Triclinic C11H17NS3 from first principles

C11H17NS3 was built from C11H17NO3 (P1) by replacing O by S.

How was it computed?
r2SCAN+D3(BJ): meta-GGA DFT (our DFT code), gave the structure
G0W0@r2SCAN: many-body GW (VASP), at the r2SCAN+D3(BJ) geometry

Computing times, on virtual CPUs of a shared AMD EPYC server
Method | k-points | One run
r2SCAN+D3(BJ) (our DFT code) | 4×4×3 | 2.3 min on 1 CPU
r2SCAN+D3(BJ) (VASP) | 4×4×3 | not given
r2SCAN+D4 (our DFT code) | 4×4×3 | 76 s on 1 CPU
TASK (VASP) | 4×4×3 | not given
HSE06+D3 (VASP) | 3×3×2 | not given
HISS (our DFT code) | 3×3×2 | 2.4 min on 1 CPU
G0W0@r2SCAN (VASP) | 2×2×2 | not given
evGW@r2SCAN (VASP) | 2×2×2 | not given
G0W0+BSE (VASP) | 4×4×3 | not given
One run is the wall time to compute the 32-atom cell from scratch, at fixed geometry with those k-points, plus any analysis of its bands, orbitals and charges, which differs between methods. Semilocal runs correct the energies, forces and stresses of HSE06+D3 (VASP) and HISS (our DFT code) for a coarse k-mesh, and a single run's time leaves them out. The time of a method with +BSE in its name includes its semilocal bands and screening, but not the run whose gap it borrows.

The G0W0@r2SCAN gap is rough, as its basis and k-mesh aren't fully converged. The formation energy's elemental references include diamond-cubic C and the S8 molecule.

What does the calculation predict?
Method | Band gap (eV) | Formation energy (eV/atom) | Volume per atom (Å³)
r2SCAN+D3(BJ) | 3.24 | −0.120 | 9.77
G0W0@r2SCAN | 5.80 | n/a | n/a

In r2SCAN+D3(BJ) the gap is indirect; the valence edge is mainly S p; the conduction edge is mainly C p and S p. evGW@r2SCAN tends to overestimate gaps. The self-consistent evGW@r2SCAN in the program VASP gives a band gap of 6.51 eV. Excitons were added by the Bethe-Salpeter equation (G0W0+BSE, in VASP), on r2SCAN bands moved rigidly to the gap of G0W0@r2SCAN. In tests, such excitons' binding energies lay 10 to 90% above those of published calculations. The ions are held still. In a polar crystal their screening weakens the real binding, at times severalfold if it is well under 1 eV. The equation's k-mesh and limited bands can put its refractive index 5% off, or 10% near the absorption edge. Too narrow a borrowed gap puts the excitons too low by as much, and an index too high. In G0W0+BSE, the lowest direct exciton's binding energy is 1.48 eV and the mean refractive index at 589 nm is 1.72. The binding energy counts from the smallest direct gap, and that exciton is dark or weak.

Where are the atoms?
The crystal is triclinic (P1). Its primitive cell in extended XYZ format, in Å:
32
Lattice="5.9672 -0.279 0.2738 -2.081 6.378 -0.2633 -1.1174 -3.3398 8.3772" pbc="T T T"
H 0.101 1.569 7.975
H 3.934 0.982 1.825
H 2.413 0.391 1.131
H 2.968 2.037 0.802
H -1.065 3.319 6.816
H 1.737 -1.462 6.873
H 0.783 1.421 2.968
H 1.656 0.173 3.861
H 2.367 1.787 3.673
H -1.109 1.202 6.185
H -0.363 -0.158 5.344
H -1.224 1.097 4.435
H 4.759 -2.315 7.016
H 0.033 1.413 0.124
H 4.011 -0.957 7.87
H -0.233 4.097 1.721
H -2.06 4.087 3.622
C 1.088 2.037 7.9
C 3.297 1.005 0.942
C 1.957 -2.532 6.904
C 2.927 -2.804 8.067
C 0.737 1.673 5.107
C 1.437 1.242 3.824
C -0.567 0.912 5.287
C 4.227 -2.025 7.92
C 3.013 4.928 0.703
C -1.255 4.425 1.604
C 3.781 4.121 2.872
N -1.687 4.882 0.389
S 1.936 1.32 6.442
S 0.463 3.477 4.975
S 2.292 4.689 2.265